Relaxed structures: Hf4TaSe10

In Hf4TaSe10, one Hf atom in 8 (site 1 of 2) was replaced by Ti, Nb or La. All runs used one cell of 30 atoms, in which the atoms and the lattice relaxed.

Hf4TaSe10 (P-1), relaxed in r2SCAN+D3(BJ):
{"group": "P-1", "cell": {"a": 3.69, "b": 8.915, "c": 11.595, "alpha": 102.72, "beta": 99.15, "gamma": 90.0}, "sites": [["Hf", "2i", 0.0982, 0.8023, 0.1964], ["Hf", "2i", 0.3006, 0.3985, 0.6012], ["Se", "2i", 0.0193, 0.213, 0.0388], ["Se", "2i", 0.1828, 0.3814, 0.3656], ["Se", "2i", 0.2159, 0.8215, 0.4319], ["Se", "2i", 0.3848, 0.9761, 0.7695], ["Se", "2i", 0.4188, 0.4174, 0.8377], ["Ta", "1d", 0.5, 0, 0]]}

Hf4TaSe10 (P-1), relaxed in rVV10:
{"group": "P-1", "cell": {"a": 3.735, "b": 8.968, "c": 11.694, "alpha": 76.66, "beta": 80.82, "gamma": 90.0}, "sites": [["Hf", "2i", 0.0982, 0.8021, 0.8036], ["Hf", "2i", 0.3006, 0.3985, 0.3989], ["Se", "2i", 0.0203, 0.2165, 0.9592], ["Se", "2i", 0.1819, 0.3784, 0.6364], ["Se", "2i", 0.2169, 0.8244, 0.566], ["Se", "2i", 0.3838, 0.9735, 0.2325], ["Se", "2i", 0.4197, 0.4206, 0.1605], ["Ta", "1d", 0.5, 0, 0]]}

Ti substituting for Hf (site 1 of 2) in Hf4TaSe10 (P-1), 1 in 8, relaxed in r2SCAN+D3(BJ):
30
Lattice="-0.0007 7.343 -0.0003 1.9351 0.0002 -8.6659 -11.3883 1.8368 0.0545" pbc="T T T"
Se -6.859 3.673 -8.414
Se -6.855 7.344 -8.419
Se -3.35 3.671 -7.103
Se -3.357 7.344 -7.097
Hf -0.701 3.674 -6.929
Hf -0.709 7.342 -6.93
Se -9.424 1.838 -6.762
Se -9.421 5.507 -6.763
Se -6.058 1.886 -5.29
Se -6.06 5.458 -5.291
Hf -3.417 1.847 -5.174
Hf -3.421 5.498 -5.175
Se -0.732 1.837 -5.023
Se -0.735 5.506 -5.023
Se -8.668 3.672 -3.597
Se -8.735 7.344 -3.59
Ti -6.074 3.674 -3.42
Hf -6.073 7.345 -3.423
Se -3.491 3.673 -3.264
Se -3.422 7.343 -3.269
Se -0.017 3.67 -1.859
Se -0.014 7.344 -1.859
Hf -8.722 1.848 -1.691
Hf -8.726 5.497 -1.691
Se -6.092 1.886 -1.552
Se -6.094 5.459 -1.553
Se -2.579 1.836 -0.196
Se -2.577 5.507 -0.195
Ta -11.38 3.671 0.049
Ta -11.37 7.346 0.046

Ti substituting for Hf (site 1 of 2) in Hf4TaSe10 (P-1), 1 in 8, relaxed in rVV10:
30
Lattice="-0.0011 7.4359 -0.0006 1.9908 0.0004 -8.721 -11.4952 1.8607 0.1041" pbc="T T T"
Se -6.871 3.72 -8.411
Se -6.867 7.438 -8.416
Se -3.365 3.718 -7.149
Se -3.372 7.437 -7.144
Hf -0.678 3.721 -6.959
Hf -0.689 7.434 -6.962
Se -9.469 1.863 -6.732
Se -9.466 5.577 -6.733
Se -6.106 1.91 -5.315
Se -6.109 5.528 -5.317
Hf -3.431 1.871 -5.187
Hf -3.436 5.567 -5.189
Se -0.705 1.861 -5.022
Se -0.708 5.577 -5.023
Se -8.746 3.719 -3.603
Se -8.814 7.438 -3.597
Ti -6.114 3.719 -3.411
Hf -6.114 7.437 -3.416
Se -3.494 3.72 -3.244
Se -3.425 7.436 -3.249
Se -0.022 3.717 -1.894
Se -0.019 7.436 -1.895
Hf -8.793 1.873 -1.665
Hf -8.798 5.566 -1.665
Se -6.127 1.91 -1.512
Se -6.129 5.529 -1.513
Se -2.618 1.86 -0.205
Se -2.617 5.576 -0.203
Ta -11.488 3.717 0.098
Ta -11.476 7.44 0.095

Nb substituting for Hf (site 1 of 2) in Hf4TaSe10 (P-1), 1 in 8, relaxed in r2SCAN+D3(BJ):
30
Lattice="-0.0016 7.3231 -0.0008 1.9147 0.0005 -8.6755 -11.3784 1.8332 0.0299" pbc="T T T"
Ta -9.452 3.659 -8.644
Se -6.863 3.665 -8.455
Se -6.862 7.326 -8.45
Se -3.369 3.661 -7.109
Se -3.368 7.324 -7.107
Hf -0.715 3.669 -6.942
Hf -0.728 7.318 -6.941
Se -9.427 1.834 -6.8
Se -9.427 5.495 -6.802
Se -6.071 1.862 -5.34
Se -6.073 5.464 -5.344
Hf -3.428 1.841 -5.18
Hf -3.437 5.482 -5.179
Se -0.747 1.833 -5.034
Se -0.744 5.493 -5.032
Se -8.71 3.664 -3.642
Se -8.73 7.326 -3.626
Nb -6.098 3.663 -3.423
Hf -6.078 7.325 -3.443
Se -3.464 3.663 -3.258
Se -3.432 7.323 -3.271
Se -0.018 3.659 -1.871
Se -0.018 7.327 -1.874
Hf -8.717 1.842 -1.72
Hf -8.725 5.486 -1.719
Se -6.083 1.857 -1.528
Se -6.087 5.467 -1.531
Se -2.571 1.832 -0.199
Se -2.575 5.491 -0.196
Ta -11.341 7.333 -0.007

Nb substituting for Hf (site 1 of 2) in Hf4TaSe10 (P-1), 1 in 8, relaxed in rVV10:
30
Lattice="-0.002 7.4169 -0.0009 1.9697 0.0005 -8.7297 -11.4858 1.8573 0.0785" pbc="T T T"
Ta -9.507 3.705 -8.647
Se -6.876 3.712 -8.452
Se -6.875 7.42 -8.446
Se -3.385 3.708 -7.155
Se -3.385 7.419 -7.153
Hf -0.691 3.718 -6.973
Hf -0.708 7.411 -6.971
Se -9.473 1.858 -6.77
Se -9.474 5.566 -6.773
Se -6.121 1.886 -5.367
Se -6.124 5.535 -5.371
Hf -3.442 1.867 -5.192
Hf -3.454 5.551 -5.19
Se -0.721 1.856 -5.032
Se -0.717 5.564 -5.031
Se -8.791 3.711 -3.649
Se -8.81 7.42 -3.632
Nb -6.139 3.71 -3.415
Hf -6.121 7.419 -3.436
Se -3.437 7.417 -3.252
Se -3.466 3.711 -3.237
Se -0.023 3.706 -1.906
Se -0.024 7.421 -1.91
Hf -8.789 1.868 -1.695
Hf -8.798 5.555 -1.693
Se -6.117 1.881 -1.487
Se -6.121 5.539 -1.491
Se -2.61 1.857 -0.209
Se -2.615 5.561 -0.204
Ta -11.445 7.428 0.038

La substituting for Hf (site 1 of 2) in Hf4TaSe10 (P-1), 1 in 8, relaxed in r2SCAN+D3(BJ):
30
Lattice="0.0004 7.5383 0.0004 2.0671 -0.0003 -8.7504 -11.6537 1.884 0.1678" pbc="T T T"
Ta -9.611 3.756 -8.461
Se -7.025 3.769 -8.425
Se -7.07 7.537 -8.402
Se -3.281 3.77 -7.122
Se -3.248 7.541 -7.133
Hf -0.636 3.771 -6.982
Hf -0.647 7.531 -6.967
Se -9.596 1.869 -6.745
Se -9.611 5.662 -6.738
Se -5.987 1.741 -5.406
Se -5.977 5.798 -5.411
Hf -3.358 1.877 -5.218
Hf -3.357 5.666 -5.21
Se -0.665 1.872 -5.114
Se -0.634 5.664 -5.112
Se -8.896 7.537 -3.505
Se -9.119 3.767 -3.409
Se -3.205 3.775 -3.39
Hf -6.175 7.54 -3.41
La -6.138 3.77 -3.346
Se -3.473 7.541 -3.293
Se -0.033 3.76 -1.816
Se -0.052 7.546 -1.82
Hf -8.992 1.875 -1.604
Hf -8.99 5.664 -1.6
Se -6.406 1.709 -1.344
Se -6.401 5.832 -1.346
Se -2.588 1.889 -0.153
Se -2.618 5.647 -0.137
Ta -0.004 5.654 -0.112

La substituting for Hf (site 1 of 2) in Hf4TaSe10 (P-1), 1 in 8, relaxed in rVV10:
30
Lattice="0.0008 7.6371 0.0009 2.1294 -0.0008 -8.7818 -11.7431 1.9082 0.2303" pbc="T T T"
Ta -9.641 3.8 -8.376
Se -7.01 3.817 -8.384
Se -7.06 7.634 -8.359
Se -3.252 7.641 -7.159
Se -3.286 3.82 -7.147
Hf -0.604 3.821 -6.996
Hf -0.62 7.626 -6.97
Se -9.612 1.885 -6.674
Se -9.627 5.739 -6.667
Se -6.024 1.761 -5.42
Se -6.009 5.878 -5.428
Hf -3.358 1.903 -5.212
Hf -3.357 5.739 -5.199
Se -0.635 1.898 -5.09
Se -0.59 5.735 -5.088
Se -8.953 7.635 -3.494
Se -9.196 3.816 -3.395
Hf -6.202 7.64 -3.382
La -6.184 3.82 -3.344
Se -3.212 3.825 -3.348
Se -3.464 7.641 -3.255
Se -0.058 7.65 -1.854
Se -0.039 3.803 -1.85
Hf -9.048 1.9 -1.559
Hf -9.044 5.739 -1.553
Se -6.421 1.741 -1.294
Se -6.415 5.899 -1.297
Se -2.618 1.913 -0.162
Ta 0.003 5.727 -0.16
Se -2.653 5.722 -0.143
